Computed properties of WTaSb2 (P-6m2)

WTaSb2 was built from WMoSb2 (P-6m2; itself made from MoP by substitution) by replacing Mo by Ta.

VASP relaxed the cell in PBE, with PBE PAW potentials (Sb, Ta_pv, W_sv), a 500 eV cutoff, Gaussian smearing of 0.1 eV. A copy was also relaxed with the machine-learned potential MACE-MPA-0.

Computing times, on virtual CPUs of a shared server
Method | k-points | One run
PBE (VASP) | 13×13×5 | 47 s on 1 CPU
rSCAN (VASP) | 13×13×5 | 4.5 min on 1 CPU
MACE-MPA-0 | n/a | under 1 s on 1 CPU
One run is the wall time to compute the 4-atom cell from scratch, at fixed geometry with those k-points, plus any analysis of its bands, orbitals and charges, which differs between methods.

The density of states is a broadened average over interpolated bands, and can be 20% or more from the value at the Fermi level itself. The Fermi velocity is from interpolated bands, which at times puts it 10 to 20% too low.

Property | Method and value
Formation energy (eV/atom) | PBE gives 0.408, MACE-MPA-0 gives 0.420
Volume per atom (Å³) | PBE gives 20.66, MACE-MPA-0 gives 20.32
Bulk modulus (GPa) | MACE-MPA-0 gives 161
Density of states at E_F (states/eV per atom) | PBE gives 0.69
Mean Fermi velocity (10⁵ m/s) | PBE gives 3.5

It has no band gap in PBE, and the states at the Fermi level are mainly W d and Ta d.

At 0 K, MACE-MPA-0 finds it unstable, with imaginary vibration in a supercell of 16 atoms (down to 73i cm⁻¹). In PBE it is unstable against its elements.

The crystal is hexagonal (P-6m2). Its primitive cell in extended XYZ format, in Å:
4
Lattice="1.7874 0 3.0958 -3.5747 0 0 0 -7.4689 0" pbc="T T T"
Ta 0 0 0
Sb -1.787 -1.911 1.032
Sb -1.787 -5.558 1.032
W 0 -3.734 0